Relaxed structures from a DFT study of B on Ge's site in GeSe (Pnma)

They can include metastable forms and reference structures, such as a clean host or a free molecule. Learned potentials proposed many of the starting structures, and made any amorphous part.

A periodic cell (BGe23Se24, charge -1), relaxed in r2SCAN+rVV10 with forces of up to 0.20 eV/Å left:
48
Lattice="0 -3.7969 -9.0978 0 -11.3908 0 -10.9665 0 -4.5489" pbc="T T T"
Ge -9.738 -10.447 -13.122
B -9.217 -14.112 -12.829
Se -9.328 -4.428 -11.621
Se -9.137 -12.419 -11.532
Se -9.408 -8.446 -11.478
Ge -6.954 -8.369 -10.822
Ge -6.859 -4.665 -10.8
Ge -6.392 -12.219 -10.577
Ge -1.422 -4.937 -9.63
Se -7.443 -6.506 -9.186
Ge -0.018 -13.138 -9.096
Se -3.914 -12.353 -9.11
Se -7.204 -10.279 -9.109
Se -3.832 -8.637 -9.097
Se -3.922 -4.824 -9.096
Se -7.126 -2.794 -9.071
Ge -9.701 -10.427 -8.578
Ge -9.641 -2.764 -8.63
Ge -10.131 -6.533 -8.42
Ge -4.272 -2.827 -7.478
Ge -4.223 -10.524 -7.412
Ge -4.215 -6.734 -7.437
Se -9.335 -12.298 -6.903
Se -9.436 -4.618 -6.859
Se -1.684 -2.814 -6.922
Se -1.694 -10.488 -6.829
Se -9.45 -8.517 -6.844
Se -1.734 -6.691 -6.787
Ge -6.888 -12.221 -6.262
Ge -6.931 -8.446 -6.278
Ge -6.923 -4.687 -6.337
Ge -1.317 -12.36 -5.157
Ge -1.319 -8.601 -5.152
Ge -1.395 -4.747 -5.19
Se -7.329 -10.335 -4.592
Se -7.241 -6.559 -4.623
Se -3.856 -4.796 -4.596
Se -7.207 -2.766 -4.636
Se -3.781 -12.353 -4.474
Se -3.744 -8.637 -4.446
Ge -9.695 -2.717 -4.088
Ge -3.974 -6.666 -2.856
Ge -4.183 -2.912 -2.88
Ge -3.917 -10.481 -2.685
Se -1.727 -2.959 -2.26
Se -1.569 -6.729 -2.22
Se -1.461 -10.588 -2.08
Ge -1.336 -4.862 -0.603

A periodic cell (BGe23Se24, charge +1), relaxed in r2SCAN+rVV10 with forces of up to 0.14 eV/Å left:
48
Lattice="0 -3.7969 -9.0978 0 -11.3908 0 -10.9665 0 -4.5489" pbc="T T T"
B -8.712 -14.211 -12.553
Se -9.259 -12.55 -11.654
Se -9.298 -8.506 -11.564
Se -9.232 -4.485 -11.62
Ge -6.859 -8.503 -10.854
Ge -6.735 -12.294 -10.748
Ge -6.661 -4.697 -10.688
Ge -1.386 -12.357 -9.578
Ge -1.399 -8.552 -9.584
Ge -1.407 -4.769 -9.569
Se -7.296 -10.39 -9.179
Se -7.217 -6.626 -9.138
Se -7.177 -2.784 -9.069
Se -3.861 -12.383 -9.02
Se -3.861 -8.601 -9.022
Se -3.891 -4.792 -9.033
Ge -9.76 -10.434 -8.551
Ge -9.723 -6.616 -8.584
Ge -9.705 -2.816 -8.559
Ge -4.141 -10.497 -7.323
Ge -4.174 -6.713 -7.349
Ge -4.189 -2.892 -7.333
Se -9.369 -12.316 -6.857
Se -9.417 -8.514 -6.873
Se -9.354 -4.722 -6.874
Se -1.645 -10.475 -6.768
Se -1.684 -6.666 -6.767
Se -1.704 -2.867 -6.787
Ge -6.87 -12.35 -6.387
Ge -6.9 -8.418 -6.394
Ge -6.837 -4.691 -6.365
Ge -1.343 -12.377 -5.092
Ge -1.33 -8.564 -5.089
Ge -1.36 -4.754 -5.101
Se -7.211 -10.394 -4.695
Se -7.121 -6.593 -4.659
Se -7.125 -2.805 -4.662
Se -3.803 -12.372 -4.477
Se -3.799 -8.594 -4.485
Se -3.805 -4.797 -4.466
Ge -9.57 -6.641 -4.181
Ge -9.574 -2.77 -4.157
Ge -4.139 -10.488 -2.806
Ge -4.149 -6.71 -2.796
Ge -4.157 -2.895 -2.808
Se -1.696 -10.472 -2.162
Se -1.692 -6.655 -2.172
Se -1.699 -2.867 -2.171

A periodic cell (BGe23Se24, net moment 1 μB), relaxed in r2SCAN+rVV10 with forces of up to 0.11 eV/Å left:
48
Lattice="0 -3.7969 -9.0978 0 -11.3908 0 -10.9665 0 -4.5489" pbc="T T T"
B -8.568 -14.232 -12.513
Se -9.319 -4.501 -11.682
Se -9.228 -12.549 -11.644
Se -9.281 -8.521 -11.549
Ge -6.843 -12.333 -10.767
Ge -6.852 -8.503 -10.804
Ge -6.901 -4.599 -10.817
Ge -1.373 -12.367 -9.572
Ge -1.384 -8.564 -9.569
Ge -1.4 -4.757 -9.558
Se -7.291 -10.398 -9.149
Se -7.183 -6.617 -9.12
Se -7.275 -2.785 -9.066
Se -3.848 -12.384 -9.012
Se -3.85 -8.602 -9.02
Se -3.876 -4.787 -9.048
Ge -9.744 -10.425 -8.55
Ge -9.658 -6.623 -8.607
Ge -9.745 -2.795 -8.492
Ge -4.191 -6.703 -7.362
Ge -4.138 -10.502 -7.322
Ge -4.19 -2.904 -7.34
Se -9.433 -8.513 -6.875
Se -9.359 -4.745 -6.861
Se -9.377 -12.273 -6.814
Se -1.64 -10.484 -6.758
Se -1.678 -6.663 -6.776
Se -1.698 -2.863 -6.778
Ge -6.918 -8.458 -6.496
Ge -6.876 -12.281 -6.363
Ge -6.845 -4.681 -6.356
Ge -1.332 -12.384 -5.073
Ge -1.3 -8.554 -5.099
Ge -1.345 -4.754 -5.104
Se -7.068 -10.36 -4.681
Se -7.111 -6.624 -4.71
Se -7.131 -2.782 -4.65
Se -3.791 -12.395 -4.478
Se -3.76 -8.587 -4.492
Se -3.795 -4.796 -4.464
Ge -9.548 -6.67 -4.162
Ge -9.586 -2.805 -4.172
Ge -4.16 -10.489 -2.82
Ge -4.149 -6.718 -2.802
Ge -4.169 -2.904 -2.8
Se -1.697 -10.464 -2.166
Se -1.686 -6.662 -2.162
Se -1.704 -2.876 -2.15

A periodic cell (BGe23Se24, charge -1), relaxed in r2SCAN+rVV10 with forces of up to 0.10 eV/Å left:
48
Lattice="0 -3.7969 -9.0978 0 -11.3908 0 -10.9665 0 -4.5489" pbc="T T T"
B -8.262 -14.276 -12.324
Se -9.471 -4.508 -11.773
Se -9.208 -12.561 -11.65
Se -9.224 -8.535 -11.527
Ge -7 -4.174 -11.078
Ge -6.879 -12.459 -10.755
Ge -6.815 -8.459 -10.689
Ge -1.432 -12.452 -9.64
Ge -1.393 -8.618 -9.625
Ge -1.444 -4.797 -9.628
Se -7.257 -10.416 -9.109
Se -3.899 -4.838 -9.063
Se -3.889 -12.442 -9.023
Se -3.852 -8.66 -9.026
Se -7.142 -6.627 -8.99
Se -7.341 -2.795 -8.978
Ge -9.612 -6.629 -8.663
Ge -9.712 -10.431 -8.596
Ge -9.821 -2.792 -8.478
Ge -4.176 -6.751 -7.375
Ge -4.219 -2.978 -7.351
Ge -4.159 -10.56 -7.324
Se -9.51 -8.528 -6.912
Se -9.434 -4.765 -6.879
Se -9.454 -12.263 -6.817
Se -1.649 -10.536 -6.777
Ge -6.969 -8.381 -6.767
Se -1.68 -6.703 -6.785
Se -1.726 -2.91 -6.776
Ge -6.946 -12.261 -6.397
Ge -6.92 -4.653 -6.405
Ge -1.384 -12.426 -5.075
Ge -1.313 -8.61 -5.109
Ge -1.368 -4.794 -5.097
Se -7.099 -10.3 -4.863
Se -7.109 -6.649 -4.807
Se -7.174 -2.767 -4.675
Se -3.867 -12.459 -4.56
Se -3.801 -8.612 -4.572
Se -3.847 -4.847 -4.514
Ge -9.499 -6.688 -4.159
Ge -9.604 -2.826 -4.143
Ge -4.327 -10.535 -2.959
Ge -4.218 -6.761 -2.855
Ge -4.275 -2.959 -2.849
Se -1.838 -10.525 -2.235
Se -1.744 -6.724 -2.204
Se -1.778 -2.928 -2.198

A periodic cell (BGe23Se24, charge -1), relaxed in r2SCAN+rVV10:
48
Lattice="0 -3.7969 -9.0978 0 -11.3908 0 -10.9665 0 -4.5489" pbc="T T T"
B -8.224 -14.262 -12.377
Se -9.261 -12.58 -11.765
Se -9.349 -4.504 -11.777
Se -9.17 -8.535 -11.552
Ge -6.896 -12.783 -10.997
Ge -6.94 -4.287 -11.005
Ge -6.781 -8.527 -10.671
Ge -1.372 -12.424 -9.607
Ge -1.345 -8.616 -9.594
Ge -1.386 -4.808 -9.587
Se -7.227 -10.442 -9.107
Se -3.858 -4.837 -9.085
Se -3.841 -12.436 -9.048
Se -3.813 -8.655 -9.042
Se -7.103 -6.63 -9.02
Se -7.341 -2.825 -8.983
Ge -9.649 -10.427 -8.595
Ge -9.571 -6.638 -8.637
Ge -9.808 -2.813 -8.443
Ge -4.146 -6.747 -7.389
Ge -4.173 -2.962 -7.377
Ge -4.104 -10.557 -7.342
Se -9.459 -8.521 -6.89
Se -9.391 -12.278 -6.804
Se -1.58 -10.536 -6.808
Ge -6.926 -8.462 -6.818
Se -1.628 -6.695 -6.815
Se -9.374 -4.779 -6.844
Se -1.675 -2.911 -6.804
Ge -6.882 -12.297 -6.444
Ge -6.842 -4.709 -6.41
Ge -1.196 -8.605 -5.156
Ge -1.288 -12.429 -5.11
Ge -1.306 -4.794 -5.124
Se -7.025 -10.337 -4.897
Se -7.018 -6.684 -4.814
Se -7.065 -2.787 -4.692
Se -3.675 -8.626 -4.562
Se -3.758 -12.451 -4.544
Se -3.766 -4.846 -4.503
Ge -9.413 -6.67 -4.221
Ge -9.49 -2.846 -4.181
Ge -4.148 -10.523 -2.926
Ge -4.141 -6.777 -2.851
Ge -4.181 -2.956 -2.846
Se -1.701 -10.523 -2.208
Se -1.673 -6.71 -2.186
Se -1.699 -2.929 -2.175

A periodic cell (BGe47Se48, charge -1), relaxed in r2SCAN+rVV10:
96
Lattice="-10.9665 0 9.0978 10.9665 0 9.0978 0 11.3908 9.0978" pbc="T T T"
Se -1.624 0.956 2.323
Ge -1.359 2.832 4.036
Se 3.89 1.031 4.759
Ge 1.399 4.769 5.109
Ge 1.379 1 5.17
Ge -4.115 0.951 6.32
Se 1.617 6.673 6.799
Se -1.613 0.95 6.886
Se 1.61 2.914 6.873
Se -1.618 4.755 6.887
Ge 4.115 2.911 7.413
Ge -1.337 2.853 8.59
Ge -1.345 6.654 8.589
Se -7.038 0.971 8.856
Se 3.867 0.986 9.094
Se -3.831 2.854 9.146
Se 3.866 4.819 9.111
Se 7.114 2.85 9.17
Se -3.841 6.648 9.174
Ge 1.37 0.982 9.633
Ge 1.418 8.646 9.559
Ge 1.377 4.861 9.695
B -8.211 0.925 10.537
Ge -4.127 0.938 10.817
Ge 6.846 0.953 10.876
Ge -4.112 4.746 10.863
Ge 6.86 4.748 10.875
Ge -4.109 8.546 10.873
Se 1.623 10.661 11.115
Se -9.188 2.614 11.195
Se 1.62 2.894 11.348
Se -1.629 0.948 11.443
Se -1.61 4.752 11.433
Se 1.653 6.795 11.361
Se -1.603 8.559 11.437
Ge 4.109 2.894 11.908
Ge -6.84 6.621 11.924
Ge -6.791 2.772 12.021
Ge 4.141 6.788 12.054
Ge -1.341 2.847 13.133
Ge -1.325 6.651 13.134
Ge -1.354 10.461 13.134
Se 3.851 0.962 13.581
Se 3.823 4.759 13.629
Se -7.135 8.552 13.58
Se -3.841 2.843 13.704
Se 7.112 2.85 13.713
Se -7.087 4.808 13.691
Se -3.836 6.642 13.694
Se 7.124 6.634 13.698
Se -3.854 10.444 13.713
Se 3.899 8.548 13.805
Ge 1.35 0.951 14.131
Ge 1.315 4.769 14.181
Ge 1.454 8.56 14.209
Ge -4.118 0.939 15.412
Ge -4.14 4.745 15.4
Ge 6.848 4.748 15.416
Ge -4.129 8.534 15.402
Ge 6.824 8.54 15.389
Se 1.57 2.84 15.852
Se 1.574 6.625 15.932
Se -1.624 0.95 15.982
Se -1.639 4.742 15.992
Se -1.631 8.537 15.98
Se 9.33 8.546 15.983
Se 1.61 10.469 15.957
Ge 4.062 2.916 16.305
Ge 4.095 6.714 16.327
Ge -6.899 10.417 16.319
Ge -6.837 6.669 16.452
Ge 4.11 10.466 16.468
Ge -1.353 2.847 17.696
Ge -1.359 6.644 17.69
Ge -1.332 10.431 17.682
Ge 9.609 10.44 17.694
Se 3.912 4.734 18.068
Se 3.871 8.535 18.14
Se -7.072 8.611 18.111
Se -3.828 10.431 18.244
Se -3.855 6.648 18.274
Se 7.111 10.444 18.271
Ge 1.467 4.641 18.632
Ge 1.381 8.496 18.712
Ge -4.142 8.55 19.981
Se 1.649 6.55 20.389
Se 1.623 10.434 20.408
Se -1.593 4.73 20.528
Se -1.62 8.542 20.536
Ge -6.836 11.086 20.804
Ge 4.109 10.45 20.98
Ge -1.336 6.641 22.223
Ge -1.349 10.435 22.241
Se -3.844 10.442 22.795
Ge 1.325 8.539 23.261
Se 1.577 10.449 24.944

A periodic cell (BGe47Se48, charge +1), relaxed in r2SCAN+rVV10:
96
Lattice="-10.9665 0 9.0978 10.9665 0 9.0978 0 11.3908 9.0978" pbc="T T T"
Se -1.641 0.934 2.299
Ge -1.38 2.813 4.006
Se 3.886 0.961 4.558
Ge 1.337 0.963 5.103
Ge 1.302 4.73 5.109
Ge -4.124 0.936 6.294
Se 1.615 2.85 6.81
Se 1.608 6.646 6.779
Se -1.621 0.938 6.854
Se -1.63 4.732 6.86
Ge 4.125 2.858 7.373
Ge -1.361 2.829 8.563
Ge -1.364 6.636 8.56
Se -7.148 0.962 9.006
Se 3.851 0.962 9.07
Se -3.862 2.828 9.145
Se 7.092 2.833 9.137
Se 3.855 4.764 9.058
Se -3.857 6.632 9.14
Ge 1.422 8.601 9.489
Ge 1.344 0.963 9.63
Ge 1.35 4.786 9.62
B -8.674 0.961 10.232
Ge 6.829 0.935 10.847
Ge -4.106 4.736 10.84
Ge 6.862 4.726 10.846
Ge -4.113 8.53 10.845
Ge -4.084 0.934 10.852
Se -9.267 2.623 11.12
Se 1.701 10.688 11.12
Se 1.617 2.877 11.325
Se 1.623 6.746 11.279
Se -1.602 0.938 11.414
Se -1.617 4.737 11.409
Se -1.609 8.545 11.409
Ge 4.115 2.869 11.887
Ge -6.859 6.637 11.887
Ge 4.11 6.678 11.889
Ge -6.701 2.858 11.994
Ge 4.273 10.462 11.997
Ge -1.36 2.84 13.115
Ge -1.364 6.64 13.11
Ge -1.389 10.445 13.108
Se 3.846 0.957 13.58
Se -7.153 4.746 13.607
Se 3.828 4.771 13.591
Se -7.143 8.539 13.588
Se 3.818 8.568 13.609
Se -3.871 2.841 13.682
Se 7.098 2.836 13.687
Se -3.868 6.635 13.678
Se 7.102 6.626 13.677
Se -3.877 10.428 13.688
Ge 1.357 0.959 14.155
Ge 1.326 4.769 14.159
Ge 1.308 8.584 14.2
Ge -4.138 0.937 15.393
Ge -4.13 4.742 15.389
Ge 6.843 4.733 15.381
Ge -4.124 8.523 15.382
Ge 6.836 8.515 15.385
Se 1.601 2.867 15.865
Se 1.612 6.67 15.871
Se 1.613 10.464 15.903
Se -1.647 0.936 15.953
Se -1.635 4.726 15.959
Se -1.628 8.53 15.959
Se 9.329 8.535 15.958
Ge 4.089 2.936 16.369
Ge -6.838 6.606 16.406
Ge 4.132 6.712 16.406
Ge -6.876 10.386 16.374
Ge 4.124 10.463 16.468
Ge -1.381 2.828 17.671
Ge -1.363 6.626 17.657
Ge -1.36 10.432 17.66
Ge 9.578 10.432 17.671
Se 3.896 4.783 18.093
Se -7.067 8.53 18.095
Se -3.855 6.631 18.24
Se 3.851 8.551 18.151
Se -3.862 10.434 18.238
Se 7.085 10.428 18.234
Ge 1.417 4.715 18.584
Ge 1.343 8.533 18.711
Ge -4.11 8.525 19.937
Se 1.623 6.571 20.367
Se 1.613 10.437 20.423
Se -1.6 4.717 20.505
Se -1.62 8.523 20.509
Ge 4.112 10.444 20.981
Ge -1.36 6.62 22.208
Ge -1.366 10.422 22.211
Se -3.878 10.424 22.781
Ge 1.321 8.549 23.263
Se 1.6 10.447 24.974

A periodic cell (BGe47Se48, net moment 1 μB), relaxed in r2SCAN+rVV10 with forces of up to 0.11 eV/Å left:
96
Lattice="-10.9665 0 9.0978 10.9665 0 9.0978 0 11.3908 9.0978" pbc="T T T"
Se -1.633 0.94 2.3
Ge -1.379 2.818 4.014
Se 3.833 0.963 4.573
Ge 1.321 0.967 5.133
Ge 1.349 4.746 5.098
Ge -4.128 0.944 6.298
Se 1.613 2.87 6.826
Se 1.607 6.659 6.779
Se -1.627 0.947 6.866
Se -1.633 4.741 6.857
Ge 4.118 2.862 7.376
Ge -1.356 2.849 8.569
Ge -1.364 6.642 8.556
Se -7.06 0.963 9.052
Se 3.848 0.96 9.077
Se -3.856 2.841 9.128
Se 7.102 2.842 9.135
Se 3.852 4.774 9.064
Se -3.859 6.638 9.138
Ge 1.39 8.627 9.506
Ge 1.343 0.957 9.628
Ge 1.349 4.804 9.626
B -8.656 0.963 10.225
Ge -4.12 0.945 10.839
Ge 6.838 0.946 10.846
Ge -4.126 4.736 10.833
Ge 6.852 4.736 10.841
Ge -4.126 8.537 10.837
Se -9.269 2.632 11.13
Se 1.693 10.679 11.132
Se 1.615 2.879 11.317
Se 1.617 6.759 11.29
Se -1.619 0.94 11.412
Se -1.631 4.749 11.409
Se -1.626 8.553 11.415
Ge 4.108 2.87 11.883
Ge -6.86 6.622 11.901
Ge 4.102 6.69 11.9
Ge 4.143 10.496 11.947
Ge -6.816 2.825 11.954
Ge -1.361 2.842 13.108
Ge -1.362 6.646 13.111
Ge -1.388 10.452 13.117
Se 3.845 0.958 13.579
Se -7.124 4.748 13.635
Se 3.826 4.77 13.585
Se -7.143 8.537 13.587
Se 3.839 8.564 13.629
Se -3.864 2.843 13.682
Se 7.095 2.842 13.691
Se -3.867 6.638 13.675
Se 7.099 6.637 13.674
Se -3.881 10.437 13.69
Ge 1.348 0.958 14.141
Ge 1.325 4.754 14.155
Ge 1.345 8.57 14.192
Ge -4.133 0.943 15.387
Ge -4.137 4.742 15.381
Ge 6.834 4.742 15.386
Ge -4.14 8.533 15.386
Ge 6.83 8.534 15.377
Se 1.594 2.85 15.859
Se 1.606 6.653 15.869
Se 1.606 10.449 15.918
Se -1.642 0.944 15.953
Se -1.639 4.733 15.956
Se -1.635 8.535 15.956
Se 9.328 8.54 15.957
Ge 4.081 2.868 16.377
Ge -6.848 6.638 16.42
Ge 4.117 6.672 16.41
Ge -6.89 10.442 16.386
Ge 4.112 10.453 16.47
Ge -1.367 2.837 17.667
Ge -1.363 6.634 17.654
Ge -1.354 10.43 17.661
Ge 9.591 10.438 17.665
Se 3.869 4.745 18.089
Se -7.092 8.561 18.101
Se -3.858 6.637 18.239
Se 3.847 8.533 18.152
Se -3.85 10.438 18.232
Se 7.094 10.437 18.235
Ge 1.388 4.684 18.601
Ge 1.346 8.504 18.721
Ge -4.121 8.537 19.935
Se 1.622 6.549 20.384
Se 1.61 10.426 20.417
Se -1.613 4.72 20.51
Se -1.626 8.53 20.51
Ge 4.105 10.439 20.98
Ge -1.364 6.629 22.209
Ge -1.362 10.433 22.212
Se -3.867 10.435 22.777
Ge 1.321 8.553 23.261
Se 1.592 10.459 24.963

A periodic cell (BGe23Se24, charge -1), relaxed in r2SCAN+rVV10 with forces of up to 0.13 eV/Å left:
48
Lattice="0 -3.7969 -9.0978 0 -11.3908 0 -10.9665 0 -4.5489" pbc="T T T"
B -8.241 -14.19 -12.354
Se -9.297 -12.509 -11.754
Se -9.394 -4.435 -11.773
Se -9.194 -8.464 -11.546
Ge -6.98 -4.194 -11.006
Ge -6.945 -12.658 -10.948
Ge -6.798 -8.446 -10.675
Ge -1.429 -12.347 -9.589
Ge -1.406 -8.543 -9.577
Ge -1.43 -4.729 -9.575
Se -7.286 -10.347 -9.092
Se -3.899 -4.758 -9.065
Se -3.901 -12.353 -9.047
Se -3.876 -8.58 -9.037
Se -7.143 -6.579 -8.99
Se -7.39 -2.75 -8.968
Ge -9.718 -10.38 -8.595
Ge -9.62 -6.56 -8.639
Ge -9.862 -2.739 -8.429
Ge -4.207 -6.673 -7.377
Ge -4.218 -2.883 -7.366
Ge -4.169 -10.481 -7.333
Se -9.497 -8.46 -6.912
Se -9.443 -12.204 -6.787
Se -1.643 -10.454 -6.791
Ge -6.968 -8.382 -6.796
Se -1.69 -6.62 -6.812
Se -9.429 -4.708 -6.834
Se -1.728 -2.832 -6.789
Ge -6.931 -12.229 -6.44
Ge -6.896 -4.63 -6.428
Ge -1.248 -8.522 -5.153
Ge -1.359 -12.346 -5.098
Ge -1.364 -4.719 -5.115
Se -7.049 -10.271 -4.88
Se -7.051 -6.602 -4.817
Se -7.113 -2.726 -4.687
Se -3.821 -12.374 -4.537
Se -3.721 -8.543 -4.542
Se -3.821 -4.754 -4.496
Ge -9.442 -6.596 -4.221
Ge -9.533 -2.768 -4.167
Ge -4.214 -10.447 -2.917
Ge -4.185 -6.687 -2.846
Ge -4.222 -2.873 -2.831
Se -1.765 -10.441 -2.196
Se -1.733 -6.636 -2.165
Se -1.741 -2.848 -2.158

A periodic cell (BGe47Se48, charge -1), relaxed in r2SCAN+rVV10:
96
Lattice="-10.9665 0 9.0978 10.9665 0 9.0978 0 11.3908 9.0978" pbc="T T T"
Se -1.603 0.941 2.335
Ge -1.344 2.826 4.047
Se 3.891 0.987 4.771
Ge 1.473 4.756 5.115
Ge 1.38 0.969 5.19
Ge -4.098 0.937 6.333
Se 1.612 6.664 6.836
Se -1.589 0.941 6.884
Se 1.622 2.881 6.886
Se -1.587 4.747 6.885
Ge 4.129 2.887 7.405
Ge -1.314 2.848 8.593
Ge -1.342 6.647 8.595
Se -7.014 0.955 8.856
Se 3.893 0.964 9.109
Se -3.812 2.853 9.15
Se 3.892 4.799 9.106
Se 7.124 2.839 9.17
Se -3.84 6.639 9.173
Ge 1.395 0.962 9.645
Ge 1.464 8.631 9.555
Ge 1.402 4.838 9.681
B -8.201 0.955 10.526
Ge -4.084 0.937 10.822
Ge 6.862 0.941 10.879
Ge -4.092 4.744 10.881
Ge 6.88 4.737 10.882
Ge -4.087 8.535 10.879
Se -9.265 2.617 11.141
Se 1.678 10.678 11.133
Se -1.592 0.937 11.44
Se 1.636 2.879 11.354
Se -1.579 4.749 11.442
Se 1.665 6.774 11.355
Se -1.571 8.553 11.434
Ge -6.839 2.514 11.859
Ge 4.132 2.882 11.916
Ge -6.81 6.564 11.99
Ge 4.158 6.766 12.037
Ge -1.348 2.842 13.146
Ge -1.312 6.648 13.139
Ge -1.347 10.444 13.148
Se 3.868 0.95 13.599
Se 3.849 4.756 13.632
Se -7.113 8.544 13.608
Se -3.844 2.833 13.697
Se 7.123 2.84 13.723
Se -7.041 4.765 13.718
Se -3.834 6.643 13.691
Se 7.144 6.633 13.694
Se -3.849 10.434 13.717
Se 3.92 8.549 13.766
Ge 1.363 0.945 14.139
Ge 1.338 4.767 14.183
Ge 1.474 8.549 14.202
Ge -4.105 0.933 15.405
Ge -4.14 4.741 15.384
Ge 6.874 4.75 15.42
Ge -4.111 8.525 15.41
Ge 6.834 8.533 15.388
Se 1.59 2.842 15.858
Se 1.595 6.629 15.93
Se -1.609 0.942 15.981
Se -1.625 4.735 15.984
Se -1.605 8.527 15.976
Se 9.35 8.536 15.98
Se 1.62 10.434 15.968
Ge 4.084 2.916 16.311
Ge -6.882 10.39 16.314
Ge -6.833 6.632 16.415
Ge 4.121 6.702 16.352
Ge 4.126 10.447 16.482
Ge -1.343 2.846 17.692
Ge -1.344 6.631 17.688
Ge -1.31 10.419 17.681
Ge 9.617 10.428 17.693
Se 3.927 4.729 18.08
Se -7.036 8.589 18.106
Se 3.894 8.522 18.161
Se -3.811 10.421 18.248
Se -3.843 6.636 18.272
Se 7.12 10.432 18.271
Ge 1.468 4.673 18.627
Ge 1.404 8.481 18.746
Ge -4.111 8.532 19.977
Se 1.669 6.535 20.416
Se 1.629 10.424 20.434
Se -1.57 4.725 20.533
Se -1.595 8.532 20.531
Ge -6.828 10.98 20.867
Ge 4.122 10.431 20.999
Ge -1.31 6.634 22.232
Ge -1.339 10.424 22.243
Se -3.843 10.432 22.788
Ge 1.34 8.516 23.277
Se 1.594 10.44 24.957

A periodic cell (BGe23Se24, charge -1), relaxed in r2SCAN+rVV10:
48
Lattice="0 -3.7969 -9.0978 0 -11.3908 0 -10.9665 0 -4.5489" pbc="T T T"
Ge -9.942 -6.566 -13.018
B -9.233 -14.333 -12.825
Se -9.389 -12.611 -11.64
Se -9.198 -4.59 -11.461
Se -9.394 -8.641 -11.366
Ge -6.9 -8.537 -10.884
Ge -6.905 -12.423 -10.828
Ge -6.539 -4.647 -10.57
Ge -1.348 -12.225 -9.581
Se -7.198 -10.485 -9.213
Se -3.841 -12.383 -9.083
Se -3.868 -8.58 -9.074
Se -7.153 -6.66 -9.127
Se -3.924 -4.799 -9.016
Se -7.281 -2.762 -9.004
Ge -9.682 -10.361 -8.708
Ge -9.643 -6.612 -8.663
Ge -9.882 -2.874 -8.465
Ge -4.184 -10.495 -7.409
Ge -4.259 -6.676 -7.41
Ge -4.285 -2.94 -7.406
Se -9.37 -8.518 -6.977
Se -9.344 -12.237 -6.882
Se -9.387 -4.794 -6.872
Se -1.77 -2.927 -6.832
Se -1.716 -10.466 -6.746
Se -1.727 -6.712 -6.744
Ge -6.917 -8.538 -6.282
Ge -6.91 -4.667 -6.252
Ge -6.883 -12.329 -6.167
Ge -1.337 -12.425 -5.156
Ge -1.409 -4.772 -5.087
Ge -1.406 -8.585 -5.034
Ge -10.866 -0.233 -4.784
Se -7.238 -6.643 -4.622
Se -7.374 -2.833 -4.565
Se -7.35 -10.43 -4.539
Se -3.867 -4.851 -4.545
Se -3.757 -12.392 -4.41
Se -3.852 -8.709 -4.346
Ge -9.723 -6.698 -4.049
Ge -4.175 -6.722 -2.788
Ge -4.013 -2.969 -2.793
Ge -3.926 -10.603 -2.595
Se -1.711 -6.635 -2.223
Se -1.622 -2.849 -2.22
Se -1.387 -10.379 -2.049
Ge -1.383 -4.666 -0.588

A periodic cell (BGe47Se48, charge -1), relaxed in r2SCAN+rVV10:
96
Lattice="-10.9665 0 9.0978 10.9665 0 9.0978 0 11.3908 9.0978" pbc="T T T"
Se -1.634 0.895 2.161
Ge -1.311 2.775 3.899
Se 3.906 0.961 4.533
Ge 1.4 0.918 5.122
Ge 1.32 4.686 5.093
Ge -4.096 0.915 6.25
Se 1.645 2.831 6.823
Se -1.607 4.665 6.822
Se 1.625 6.598 6.772
Se -1.6 0.929 6.861
Ge 4.153 2.869 7.385
Ge -1.317 6.682 8.435
Ge -1.366 2.826 8.563
Se -7.276 0.912 9.079
Se 3.869 0.979 9.11
Se -3.867 2.824 9.149
Se 7.095 2.878 9.076
Se 3.863 4.774 9.073
Se -3.828 6.627 9.084
Ge 1.357 0.948 9.627
Ge 1.304 8.561 9.623
Ge 1.343 4.774 9.661
B -9.22 0.849 9.855
Ge 6.789 0.859 10.691
Ge -4.145 8.599 10.71
Ge -4.089 4.765 10.823
Ge -4.087 0.963 10.899
Ge 6.885 4.722 10.856
Se -9.366 2.561 11.078
Se 1.732 10.584 11.245
Se 1.635 2.854 11.341
Se -1.608 8.539 11.332
Se -1.603 4.747 11.412
Se 1.616 6.669 11.387
Se -1.596 0.952 11.458
Ge -6.853 2.788 11.857
Ge 4.153 2.853 11.898
Ge -6.866 6.621 11.881
Ge 4.131 6.67 11.899
Ge 4.229 10.463 11.946
Ge -1.34 10.43 13.001
Ge -1.361 6.688 13.074
Ge -1.331 2.869 13.153
Se -7.157 4.681 13.544
Se 3.872 0.938 13.59
Se 7.153 2.787 13.637
Se 3.89 4.766 13.612
Se -3.876 6.657 13.649
Se -7.17 8.521 13.599
Se 3.868 8.57 13.606
Se -3.845 10.43 13.629
Se 7.075 6.592 13.661
Se -3.803 2.807 13.796
Ge 1.363 1.011 14.148
Ge 1.388 4.776 14.155
Ge 1.373 8.59 14.217
Ge 6.868 4.677 15.342
Ge -4.127 8.55 15.338
Ge -4.111 4.77 15.388
Ge 7.005 8.49 15.467
Ge -3.885 0.895 15.612
Se 1.648 2.883 15.868
Se -1.617 4.859 15.944
Se 1.651 6.665 15.878
Se 9.446 8.499 15.87
Se -1.623 8.58 15.948
Se 1.7 10.444 15.937
Se -1.356 1.103 16.061
Ge -6.822 6.645 16.444
Ge 4.12 2.815 16.453
Ge 4.169 6.655 16.461
Ge -6.815 10.443 16.494
Ge 4.27 10.442 16.562
Ge -1.355 3.015 17.69
Ge -1.357 6.71 17.661
Ge -1.366 10.447 17.671
Se 3.878 4.722 18.137
Se -7.12 8.537 18.139
Se 7.127 10.424 18.142
Se 3.873 8.512 18.204
Se -3.845 6.669 18.277
Se -3.859 10.453 18.285
Ge 1.357 4.65 18.622
Ge 1.352 8.501 18.72
Ge -4.112 8.549 19.986
Se 1.602 6.555 20.397
Se 1.625 10.426 20.413
Se -1.589 4.748 20.507
Se -1.619 8.55 20.586
Ge 4.125 10.414 20.991
Ge -1.39 6.647 22.309
Ge -1.341 10.439 22.287
Se -3.801 10.457 22.911
Ge 1.252 8.486 23.291
Se 1.655 10.464 24.957
Ge 0.031 11.188 27.057
